Relaxed structures: YAlSi

Films of YAlSi with (110) faces were cut to different thicknesses. Each has the bulk's composition, and bare surfaces. The in-plane lattice was held at the bulk's, and all atoms relaxed.

The (110) surface of YAlSi (Cmcm), 3.7 Å film, relaxed in PBEsol (GPAW):
6
Lattice="5.671 0 0 0 5.4706 0 0 0 15.972" pbc="T T F"
Si 1.418 5.183 6.716
Y 4.253 4.498 6.767
Al 0 1.447 7.986
Al 2.835 1.447 7.986
Y 1.418 3.868 9.205
Si 4.253 3.182 9.256

The (110) surface of YAlSi (Cmcm), 7.4 Å film, relaxed in PBEsol (GPAW):
12
Lattice="5.671 0 0 0 5.4706 0 0 0 19.679" pbc="T T F"
Si 1.418 5.389 6.491
Y 4.253 4.428 6.86
Al 2.854 1.41 7.997
Al 5.652 1.41 7.997
Y 1.418 4.03 9.093
Si 4.253 3.14 9.405
Si 1.418 1.203 10.274
Y 4.253 0.312 10.586
Al 0.019 2.932 11.682
Al 2.817 2.932 11.682
Y 1.418 5.385 12.819
Si 4.253 4.424 13.188

The (110) surface of YAlSi (Cmcm), 11.1 Å film, relaxed in PBEsol (GPAW):
18
Lattice="5.671 0 0 0 5.4706 0 0 0 23.386" pbc="T T F"
Si 1.418 5.292 6.496
Y 4.253 4.407 6.879
Al 2.853 1.402 7.968
Al 5.653 1.402 7.968
Y 1.418 4.04 9.136
Si 4.253 3.119 9.415
Si 1.418 1.236 10.186
Y 4.253 0.312 10.592
Al 0 2.895 11.693
Al 2.835 2.895 11.693
Y 1.418 0.007 12.794
Si 4.253 4.554 13.2
Si 1.418 2.671 13.971
Y 4.253 1.75 14.25
Al 0.018 4.388 15.418
Al 2.818 4.388 15.418
Y 1.418 1.383 16.507
Si 4.253 0.497 16.89

The (110) surface of YAlSi (Cmcm), 14.8 Å film, relaxed in PBEsol (GPAW):
24
Lattice="5.671 0 0 0 5.4706 0 0 0 27.093" pbc="T T F"
Si 1.418 5.256 6.505
Y 4.253 4.405 6.865
Al 2.847 1.399 7.958
Al 5.659 1.399 7.958
Y 1.418 4.046 9.158
Si 4.253 3.11 9.4
Si 1.418 1.232 10.184
Y 4.253 0.314 10.609
Al 2.844 2.893 11.68
Al 5.662 2.893 11.68
Y 1.418 0.01 12.828
Si 4.253 4.54 13.203
Si 1.418 2.697 13.89
Y 4.253 1.756 14.265
Al 0.009 4.344 15.413
Al 2.827 4.344 15.413
Y 1.418 1.452 16.484
Si 4.253 0.534 16.909
Si 1.418 4.127 17.693
Y 4.253 3.191 17.935
Al 0.012 0.367 19.135
Al 2.824 0.367 19.135
Y 1.418 2.832 20.228
Si 4.253 1.981 20.588
